Sc4IrNi2 (R-3m)

The starting structure is a calculated one from the Alexandria database (agm006011209).

Method
r2SCAN: meta-GGA DFT (our DFT code), gave the structure
HSE06: hybrid DFT (our DFT code), at the r2SCAN geometry
PBEsol: plane-wave DFT (our DFT code), relaxed for itself
SevenNet-l3i5: machine-learned potential, relaxed for itself

Computing times, on virtual CPUs of a shared AMD EPYC server
Method | k-points | One run
r2SCAN (our DFT code) | 9×9×9 | 55 s on 1 CPU
r2SCAN (VASP) | 9×9×9 | not given
PBEsol (our DFT code) | 9×9×9 | 47 s on 1 CPU
mBEEF (VASP) | 9×9×9 | not given
r2SCAN (our DFT code, second run) | 9×9×9 | 2.2 min on 1 CPU
HSE06 (our DFT code) | 9×9×9 | 2.4 min on 12 CPUs
SevenNet-l3i5 | n/a | under 1 s on 1 CPU
One run is the wall time to compute the 7-atom cell from scratch, at fixed geometry with those k-points, plus any analysis of its bands, orbitals and charges, which differs between methods.

The properties listed below are for a state with no moment on Ni. HSE06 tends to make a metal's bands too wide and its moments too large, so a GGA is often nearer to measurement. The density of states is a broadened average over interpolated bands, and can be 20% or more from the value at the Fermi level itself.

Structure
The crystal is trigonal (R-3m). Its primitive cell in POSCAR format:
Sc4IrNi2
1.0
-2.2279 3.8588 0
2.2279 3.8588 0
-2.2279 -1.2863 -7.2544
Sc Ni Ir
4 2 1
Direct
0.1262 0.7475 0.6213
0.8738 0.2525 0.3787
0.3782 0.2435 0.8653
0.6218 0.7565 0.1347
0.2537 0.4926 0.2389
0.7463 0.5074 0.7611
0 0 0

Properties
Property | r2SCAN | HSE06 | PBEsol | SevenNet-l3i5
Formation energy (eV/atom) | −0.614 | n/a | −0.571 | −0.609
Volume per atom (Å³) | 17.82 | n/a | 17.40 | 18.45
Bulk modulus (GPa) | n/a | n/a | 103 | 91
Density of states at E_F (states/eV per atom) | 0.44 | 0.36 | 0.50 | n/a
Shear modulus (GPa) | n/a | n/a | 50 | 25
Debye temperature from elasticity (K) | n/a | n/a | 351 | 253
Highest phonon at Γ (cm⁻¹) | n/a | n/a | 273 | 230

It has no band gap in r2SCAN. It has none in HSE06 either.

Stability
At 0 K, PBEsol finds no imaginary vibration at the zone centre.